Relaxed structures: CoAu5

Films of CoAu5 were cut with (110) or (101) faces. Each has the bulk's composition, and bare surfaces. Indices refer to the conventional cell of the ordered crystal (P4/mmm). On the cubic axes of the simpler crystal in which Co and Au aren't told apart, (110) is of the type {100} and (101) is of the type {331}. The in-plane lattice was held at the bulk's, and all atoms relaxed.

CoAu5 (P4/mmm), spin-polarized, relaxed in PBEsol:
{"group": "P4/mmm", "cell": {"a": 2.86, "c": 11.724}, "sites": [["Au", "1d", 0.5, 0.5, 0.5], ["Au", "2g", 0, 0, 0.3235], ["Au", "2h", 0.5, 0.5, 0.1457], ["Co", "1a", 0, 0, 0]]}

CoAu5 (P4/mmm), spin-polarized, relaxed in r2SCAN:
{"group": "P4/mmm", "cell": {"a": 2.876, "c": 12.051}, "sites": [["Au", "1d", 0.5, 0.5, 0.5], ["Au", "2g", 0, 0, 0.3253], ["Au", "2h", 0.5, 0.5, 0.1471], ["Co", "1a", 0, 0, 0]]}

The (110) surface of CoAu5 (P4/mmm), 8.1 Å film, spin-polarized, relaxed in PBEsol:
24
Lattice="11.7241 0 0 0 4.044 0 0 0 19.0662" pbc="T T F"
Au 1.786 0 6.483
Au 5.862 0 6.451
Au 9.938 0 6.483
Au 3.812 2.022 6.468
Au 7.912 2.022 6.468
Co 0 2.022 6.772
Co 0 0 8.331
Au 3.845 0 8.5
Au 7.879 0 8.5
Au 5.862 2.022 8.486
Au 1.764 2.022 8.582
Au 9.96 2.022 8.582
Au 1.764 0 10.484
Au 9.96 0 10.484
Au 5.862 0 10.58
Au 3.845 2.022 10.566
Au 7.879 2.022 10.566
Co 0 2.022 10.735
Co 0 0 12.294
Au 3.812 0 12.598
Au 7.912 0 12.598
Au 1.786 2.022 12.583
Au 5.862 2.022 12.615
Au 9.938 2.022 12.583

The (110) surface of CoAu5 (P4/mmm), 8.1 Å film, spin-polarized, relaxed in r2SCAN:
24
Lattice="12.0453 0 0 0 4.0687 0 0 0 19.0662" pbc="T T F"
Au 6.023 0 6.437
Au 1.792 0 6.496
Au 10.253 0 6.496
Au 3.942 2.034 6.471
Au 8.104 2.034 6.471
Co 0 2.034 6.746
Co 0 0 8.514
Au 3.963 0 8.502
Au 8.082 0 8.502
Au 1.841 2.034 8.546
Au 6.023 2.034 8.484
Au 10.204 2.034 8.546
Au 1.841 0 10.52
Au 10.204 0 10.52
Au 6.023 0 10.582
Co 0 2.034 10.552
Au 3.963 2.034 10.564
Au 8.082 2.034 10.564
Co 0 0 12.321
Au 3.942 0 12.595
Au 8.104 0 12.595
Au 1.792 2.034 12.57
Au 6.023 2.034 12.629
Au 10.253 2.034 12.57

The (101) surface of CoAu5 (P4/mmm), 11.1 Å film, spin-polarized, relaxed in PBEsol:
24
Lattice="12.0678 0 0 0 2.8596 0 0 0 23.3028" pbc="T T F"
Au 7.598 0 6.643
Au 1.17 1.43 6.622
Au 5.329 1.43 7.258
Co 11.455 0 7.866
Au 3.101 0 8.128
Au 9.37 1.43 8.286
Au 7.103 0 9.414
Au 0.936 1.43 9.484
Co 10.811 0 10.061
Au 4.679 1.43 10.075
Au 8.878 1.43 11.227
Au 2.514 0 11.278
Au 6.165 0 12.024
Au 11.869 1.43 12.075
Co 9.936 0 13.242
Au 4 1.43 13.228
Au 7.742 1.43 13.818
Au 1.575 0 13.889
Au 11.377 1.43 15.017
Au 5.578 0 15.175
Co 9.292 0 15.436
Au 3.35 1.43 16.044
Au 1.081 0 16.66
Au 7.509 1.43 16.681

The (101) surface of CoAu5 (P4/mmm), 11.1 Å film, spin-polarized, relaxed in r2SCAN:
24
Lattice="12.384 0 0 0 2.877 0 0 0 23.3028" pbc="T T F"
Au 1.319 1.439 6.499
Au 7.682 0 6.771
Au 5.345 1.439 7.033
Co 11.858 0 7.703
Au 3.199 0 8.116
Au 9.687 1.439 8.141
Au 0.96 1.439 9.469
Au 7.431 0 9.6
Co 11.089 0 9.96
Au 4.952 1.439 9.959
Au 2.736 0 11.17
Au 9.231 1.439 11.277
Au 12.059 1.439 12.026
Au 6.17 0 12.133
Co 10.202 0 13.342
Au 3.954 1.439 13.343
Au 1.475 0 13.703
Au 7.946 1.439 13.834
Au 5.708 0 15.187
Au 11.603 1.439 15.162
Co 9.432 0 15.6
Au 3.561 1.439 16.269
Au 1.224 0 16.532
Au 7.588 1.439 16.804
